Relaxed structures: ScOF

In ScOF, every Sc atom was replaced by Y, In or Lu. Each began in the structure of ScOF, and the atoms and the lattice relaxed within its symmetry.

ScOF (P21/c), relaxed in r2SCAN (our DFT code):
{"group": "P2_1/c", "cell": {"a": 5.167, "b": 5.146, "c": 5.236, "beta": 99.8}, "sites": [["F", "4e", 0.4424, 0.6724, 0.1597], ["O", "4e", 0.0441, 0.2462, 0.0123], ["Sc", "4e", 0.1918, 0.5275, 0.7876]]}

ScOF (P21/c), relaxed in MS0 (VASP):
{"group": "P2_1/c", "cell": {"a": 5.21, "b": 5.169, "c": 5.277, "beta": 100.12}, "sites": [["F", "4e", 0.4441, 0.6785, 0.1529], ["O", "4e", 0.044, 0.2465, 0.0115], ["Sc", "4e", 0.1933, 0.5279, 0.7884]]}

ScOF (P21/c), relaxed in r2SCAN+SOC (our DFT code):
{"group": "P2_1/c", "cell": {"a": 5.167, "b": 5.146, "c": 5.236, "beta": 99.8}, "sites": [["F", "4e", 0.4424, 0.6724, 0.1597], ["O", "4e", 0.0441, 0.2462, 0.0123], ["Sc", "4e", 0.1919, 0.5275, 0.7876]]}

ScOF (P21/c), relaxed in HSE06 (our DFT code):
{"group": "P2_1/c", "cell": {"a": 5.181, "b": 5.143, "c": 5.238, "beta": 99.91}, "sites": [["F", "4e", 0.4441, 0.6746, 0.1578], ["O", "4e", 0.0419, 0.2464, 0.012], ["Sc", "4e", 0.1911, 0.5262, 0.7878]]}

ScOF (P21/c), relaxed in rev-vdW-DF2 (CP2K):
{"group": "P2_1/c", "cell": {"a": 5.174, "b": 5.167, "c": 5.239, "beta": 99.35}, "sites": [["F", "4e", 0.439, 0.6643, 0.1676], ["O", "4e", 0.0441, 0.246, 0.0116], ["Sc", "4e", 0.1918, 0.527, 0.7865]]}

YOF (P21/c), relaxed in r2SCAN (our DFT code):
{"group": "P2_1/c", "cell": {"a": 5.607, "b": 5.501, "c": 5.596, "beta": 99.71}, "sites": [["F", "4e", 0.4469, 0.6871, 0.142], ["O", "4e", 0.0359, 0.2478, 0.01], ["Y", "4e", 0.1953, 0.5245, 0.7863]]}

YOF (P21/c), relaxed in PBEsol (our DFT code):
{"group": "P2_1/c", "cell": {"a": 5.584, "b": 5.468, "c": 5.562, "beta": 99.85}, "sites": [["F", "4e", 0.4471, 0.6871, 0.1422], ["O", "4e", 0.0353, 0.2478, 0.0096], ["Y", "4e", 0.1953, 0.5248, 0.7868]]}

YOF (P21/c), relaxed in r2SCAN+SOC (our DFT code):
{"group": "P2_1/c", "cell": {"a": 5.607, "b": 5.501, "c": 5.595, "beta": 99.71}, "sites": [["F", "4e", 0.4469, 0.6871, 0.142], ["O", "4e", 0.036, 0.2478, 0.01], ["Y", "4e", 0.1953, 0.5245, 0.7863]]}

YOF (P21/c), relaxed in HSE06 (our DFT code):
{"group": "P2_1/c", "cell": {"a": 5.615, "b": 5.493, "c": 5.59, "beta": 99.84}, "sites": [["F", "4e", 0.4472, 0.6868, 0.1425], ["O", "4e", 0.0347, 0.2477, 0.0097], ["Y", "4e", 0.1945, 0.5238, 0.7868]]}

InOF (P21/c), relaxed in r2SCAN (our DFT code):
{"group": "P2_1/c", "cell": {"a": 5.154, "b": 5.381, "c": 5.472, "beta": 96.05}, "sites": [["F", "4e", 0.4383, 0.6507, 0.1889], ["In", "4e", 0.1895, 0.525, 0.7755], ["O", "4e", 0.0394, 0.2455, 0.0092]]}

InOF (P21/c), relaxed in PBEsol (our DFT code):
{"group": "P2_1/c", "cell": {"a": 5.251, "b": 5.365, "c": 5.458, "beta": 98.85}, "sites": [["F", "4e", 0.4428, 0.6623, 0.1682], ["In", "4e", 0.1907, 0.5266, 0.7845], ["O", "4e", 0.0406, 0.2454, 0.0107]]}

InOF (P21/c), relaxed in r2SCAN+SOC (our DFT code):
{"group": "P2_1/c", "cell": {"a": 5.149, "b": 5.382, "c": 5.474, "beta": 95.88}, "sites": [["F", "4e", 0.4381, 0.6502, 0.1901], ["In", "4e", 0.1894, 0.5248, 0.7749], ["O", "4e", 0.0392, 0.2456, 0.0091]]}

InOF (P21/c), relaxed in rev-vdW-DF2 (CP2K):
{"group": "P2_1/c", "cell": {"a": 5.103, "b": 5.486, "c": 5.578, "beta": 90.57}, "sites": [["F", "4e", 0.425, 0.625, 0.7419], ["In", "4e", 0.1888, 0.5225, 0.2527], ["O", "4e", 0.0355, 0.2493, 0.501]]}

LuOF (P21/c), relaxed in r2SCAN (our DFT code):
{"group": "P2_1/c", "cell": {"a": 5.471, "b": 5.394, "c": 5.49, "beta": 99.86}, "sites": [["F", "4e", 0.4445, 0.6788, 0.1511], ["Lu", "4e", 0.1935, 0.526, 0.7867], ["O", "4e", 0.0394, 0.2471, 0.0105]]}

LuOF (P21/c), relaxed in PBEsol (our DFT code):
{"group": "P2_1/c", "cell": {"a": 5.462, "b": 5.375, "c": 5.47, "beta": 99.98}, "sites": [["F", "4e", 0.4449, 0.6791, 0.1508], ["Lu", "4e", 0.1934, 0.5262, 0.7871], ["O", "4e", 0.0387, 0.2472, 0.0102]]}

LuOF (P21/c), relaxed in MS0 (VASP):
{"group": "P2_1/c", "cell": {"a": 5.484, "b": 5.382, "c": 5.491, "beta": 100.03}, "sites": [["F", "4e", 0.4454, 0.6822, 0.1486], ["Lu", "4e", 0.1946, 0.5241, 0.7883], ["O", "4e", 0.0383, 0.2471, 0.0103]]}

LuOF (P21/c), relaxed in r2SCAN+SOC (our DFT code):
{"group": "P2_1/c", "cell": {"a": 5.467, "b": 5.392, "c": 5.487, "beta": 99.86}, "sites": [["F", "4e", 0.4444, 0.6785, 0.1514], ["Lu", "4e", 0.1935, 0.5261, 0.7867], ["O", "4e", 0.0395, 0.2471, 0.0105]]}

LuOF (P21/c), relaxed in HSE06 (our DFT code):
{"group": "P2_1/c", "cell": {"a": 5.508, "b": 5.411, "c": 5.509, "beta": 99.94}, "sites": [["F", "4e", 0.4457, 0.6809, 0.149], ["Lu", "4e", 0.1932, 0.5248, 0.7871], ["O", "4e", 0.0371, 0.2473, 0.01]]}

LuOF (P21/c), relaxed in rev-vdW-DF2 (CP2K):
{"group": "P2_1/c", "cell": {"a": 5.458, "b": 5.408, "c": 5.487, "beta": 99.24}, "sites": [["F", "4e", 0.4376, 0.6622, 0.1639], ["Lu", "4e", 0.1929, 0.5293, 0.7853], ["O", "4e", 0.0418, 0.2459, 0.01]]}

InOF (P21/c), held on the lattice of ScOF, relaxed in r2SCAN (our DFT code):
{"group": "P2_1/c", "cell": {"a": 5.168, "b": 5.146, "c": 5.236, "beta": 99.8}, "sites": [["F", "4e", 0.4305, 0.641, 0.1912], ["In", "4e", 0.1942, 0.5327, 0.7882], ["O", "4e", 0.0527, 0.2448, 0.0096]]}

InOF (P21/c), held on the lattice of ScOF, relaxed in PBEsol (our DFT code):
{"group": "P2_1/c", "cell": {"a": 5.153, "b": 5.125, "c": 5.213, "beta": 99.98}, "sites": [["F", "4e", 0.4271, 0.6309, 0.2005], ["In", "4e", 0.195, 0.5335, 0.789], ["O", "4e", 0.0528, 0.2446, 0.0091]]}

InOF (P21/c), held on the lattice of ScOF, relaxed in r2SCAN+SOC (our DFT code):
{"group": "P2_1/c", "cell": {"a": 5.167, "b": 5.146, "c": 5.236, "beta": 99.8}, "sites": [["F", "4e", 0.4306, 0.6411, 0.1911], ["In", "4e", 0.1942, 0.5328, 0.7882], ["O", "4e", 0.0527, 0.2448, 0.0096]]}

InOF (P21/c), held on the lattice of ScOF, relaxed in HSE06 (our DFT code):
{"group": "P2_1/c", "cell": {"a": 5.181, "b": 5.143, "c": 5.238, "beta": 99.91}, "sites": [["F", "4e", 0.4342, 0.6479, 0.1857], ["In", "4e", 0.1933, 0.5311, 0.7881], ["O", "4e", 0.0498, 0.2453, 0.0099]]}

InOF (P21/c), held on the lattice of ScOF, relaxed in rev-vdW-DF2 (CP2K):
{"group": "P2_1/c", "cell": {"a": 5.163, "b": 5.174, "c": 5.233, "beta": 99.08}, "sites": [["F", "4e", 0.4166, 0.6038, 0.2251], ["In", "4e", 0.1984, 0.5317, 0.7856], ["O", "4e", 0.049, 0.2453, 0.0073]]}
